Relaxed structures: Li2PdO2

In Li2PdO2, one O atom in 18 was replaced by N or F. All runs used one cell of 45 atoms, in which the atoms and the lattice relaxed.

N substituting for O in Li2PdO2 (Immm), 1 in 18, spin-polarized, relaxed in PBE:
{"group": "Imm2", "cell": {"a": 9.069, "b": 11.403, "c": 9.295}, "sites": [["Li", "2b", 0, 0.5, 0.3017], ["Li", "2b", 0, 0.5, 0.7017], ["Li", "4c", 0.1666, 0, 0.199], ["Li", "4c", 0.1682, 0, 0.8032], ["Li", "4d", 0, 0.1665, 0.3], ["Li", "4d", 0, 0.1721, 0.7032], ["Li", "8e", 0.1669, 0.3335, 0.1988], ["Li", "8e", 0.1671, 0.3346, 0.8012], ["N", "2a", 0, 0, 0.6364], ["O", "2a", 0, 0, 0.3435], ["O", "4c", 0.1643, 0.5, 0.8501], ["O", "4c", 0.1676, 0.5, 0.1523], ["O", "4d", 0, 0.333, 0.3495], ["O", "4d", 0, 0.3345, 0.6493], ["O", "8e", 0.1661, 0.1676, 0.8498], ["O", "8e", 0.1672, 0.1669, 0.1499], ["Pd", "2b", 0, 0.5, 0.0018], ["Pd", "4c", 0.1634, 0, 0.502], ["Pd", "4d", 0, 0.1671, 0.0004], ["Pd", "8e", 0.1666, 0.333, 0.4996]]}

F substituting for O in Li2PdO2 (Immm), 1 in 18, spin-polarized, relaxed in PBE:
{"group": "Imm2", "cell": {"a": 9.088, "b": 11.368, "c": 9.353}, "sites": [["F", "2a", 0, 0, 0.6998], ["Li", "2b", 0, 0.5, 0.296], ["Li", "2b", 0, 0.5, 0.6927], ["Li", "4c", 0.1676, 0, 0.1938], ["Li", "4c", 0.1783, 0, 0.8108], ["Li", "4d", 0, 0.1674, 0.2989], ["Li", "4d", 0, 0.1678, 0.7089], ["Li", "8e", 0.1669, 0.3343, 0.1966], ["Li", "8e", 0.167, 0.3342, 0.7993], ["O", "2a", 0, 0, 0.3439], ["O", "4c", 0.1607, 0.5, 0.8438], ["O", "4c", 0.1675, 0.5, 0.1484], ["O", "4d", 0, 0.3311, 0.6487], ["O", "4d", 0, 0.333, 0.3502], ["O", "8e", 0.1671, 0.1678, 0.1488], ["O", "8e", 0.1676, 0.1689, 0.8515], ["Pd", "2b", 0, 0.5, 0.9975], ["Pd", "4c", 0.1651, 0, 0.4894], ["Pd", "4d", 0, 0.1684, 0.0003], ["Pd", "8e", 0.1661, 0.3306, 0.4997]]}
